Crystal record: Pb6SnSe7 (I4/mmm)

The starting structure is that of PbSe (Fm-3m), with 1/7 of the Pb replaced by Sn in one ordered arrangement.

Method
The DFT code relaxed the cell in PBE, with the DFT code's soft PAW datasets, plane waves to 420 eV, Gaussian smearing of 0.02 eV. That geometry also served for r2SCAN. A copy was also relaxed with the machine-learned potential MACE-MPA-0.

Computing times, on virtual CPUs of a shared Intel Xeon (Granite Rapids) server
Method | k-points | One run
PBE | 6×6×6 | 3.5 min on 1 CPU
r2SCAN | 6×6×6 | 78 s on 2 CPUs
MACE-MPA-0 | n/a | under 1 s on 1 CPU
One run is the wall time to compute the 14-atom cell from scratch, at fixed geometry with those k-points, plus any analysis of its bands, orbitals and charges, which differs between methods.

Spin-orbit coupling is left out of the properties listed below, though the crystal holds Pb.

Structure
The crystal is tetragonal (I4/mmm). Its primitive cell in POSCAR format:
Pb6SnSe7
1.0
0 0 -4.382
0 -4.382 0
-21.6895 2.191 -2.191
Se Sn Pb
7 1 6
Direct
0.7861 0.2139 0.4279
0.2139 0.7861 0.5721
0.6427 0.3573 0.7146
0.07 0.93 0.86
0.5 0.5 0
0.93 0.07 0.14
0.3573 0.6427 0.2854
0 0 0
0.8576 0.1424 0.2848
0.2859 0.7141 0.4283
0.7141 0.2859 0.5717
0.1424 0.8576 0.7152
0.5708 0.4292 0.8583
0.4292 0.5708 0.1417

Properties
Property | PBE | MACE-MPA-0 | r2SCAN
Band gap (eV) | 0.18 | n/a | 0.39
Formation energy (eV/atom) | −0.549 | −0.554 | n/a
Volume per atom (Å³) | 29.75 | 29.86 | n/a
Bulk modulus (GPa) | 47 | 44 | n/a

The PBE gap is so narrow that the bands may be crossed or inverted. The tight-binding model GFN1-xTB disagrees on the bulk modulus, giving 96 GPa.

Experiment
The measured band gap is 0.025 eV at 4 K (Krizman et al., 2018; on samples of about this composition whose sites are disordered), while PBE gives 0.18 eV.

Stability
The polar vibrations of monochalcogenides of Ge, Sn or Pb are sensitive to the pseudopotential, the basis and, with a narrow gap or none, the k-mesh. Under one functional, two programs can differ on them by tens of cm⁻¹, and even on whether the cell is stable, so a difference between methods needn't come from the functional. At 0 K, PBE finds it unstable, with imaginary vibration at the zone centre (down to 51i cm⁻¹).